Crystal record: Sn4Ge6S2Te7Se (Pm)

This crystal was modelled from Sn2Ge3SSe4 (R3m; itself made from GeSe by substitution) by replacing 87.5% of the Se by Te in an ordered pattern.

How was it computed?
The geometry is from PBEsol (GPAW, 550 eV cutoff) under symmetry constraints. Single-point runs followed with the hybrid HSE06 (VASP).

Computing times, on virtual CPUs of a shared AMD EPYC server
Method | k-points | One run
PBEsol (GPAW) | 5×3×1 | 11 min on 2 CPUs
r2SCAN (VASP) | 5×3×1 | not given
MVS (VASP) | 5×3×1 | not given
HSE06 (VASP) | 3×2×1 | not given
One run is the wall time to compute the 20-atom cell from scratch, at fixed geometry with those k-points, plus any analysis of its bands, orbitals and charges, which differs between methods.

Spin-orbit coupling is left out of the properties listed below, though the crystal holds Te. The formation energy's elemental references include the S8 molecule. Optical values are for the mean permittivity over polarisations, from direct transitions, broadened by 0.1 eV or more, and lack excitons, local fields and phonons. They have a k-mesh of their own (8×4×2), which can leave them a few per cent off. For HSE06 they come from the transitions of PBEsol, all moved by the difference between the direct gaps, which can jump by a few tenths of an eV where that gap changes its k-point or its bands. The onset of absorption is not the band gap. In tests on known crystals, it was typically 23% too low in PBEsol and 8% too low in r2SCAN, but 9% too high with the hybrid HSE06.

Where are the atoms?
The crystal is monoclinic (Pm). Its primitive cell in extended XYZ format, in Å:
20
Lattice="2.0834 0 3.6085 6.264 -0.0286 -3.6165 2.0261 17.3077 -1.1698" pbc="T T T"
S 4.067 15.644 0.058
S 6.161 15.645 -3.557
Ge 4.163 14.022 -2.403
Ge 8.366 14.008 -2.424
Ge 6.358 6.578 -1.265
Ge 2.004 6.652 -1.157
Ge 4.223 3.366 -2.438
Ge 2.091 3.411 1.199
Te 6.202 12.504 -1.175
Te 2.03 12.498 -1.172
Te 4.111 8.474 -2.373
Te 8.287 8.549 -2.379
Te 4.122 5.206 0.026
Te 6.226 1.819 -1.189
Te 2.055 1.901 -1.187
Se 6.206 5.219 -3.583
Sn 2.046 17.003 -1.181
Sn 6.229 16.991 -1.19
Sn 4.182 10.294 -0.009
Sn 6.217 10.315 -3.589

What is known of its stability?
Its PBEsol energy of mixing from Sn2Ge3SSe4 and Sn2Ge3STe4 in the R3m structure is +7 meV/atom.

What does the calculation predict?
Property | Method and value
Band gap (eV) | PBEsol gives 0.07, HSE06 gives 0.33
Formation energy (eV/atom) | PBEsol gives −0.207
Volume per atom (Å³) | PBEsol gives 26.10
Onset of strong absorption (10 per μm), in eV | PBEsol gives 0.76, HSE06 gives 1.01

The PBEsol gap is so narrow that the bands may be crossed or inverted. The machine-learned potential MACE-MPA-0 disagrees on the volume per atom, giving 28.40 Å³.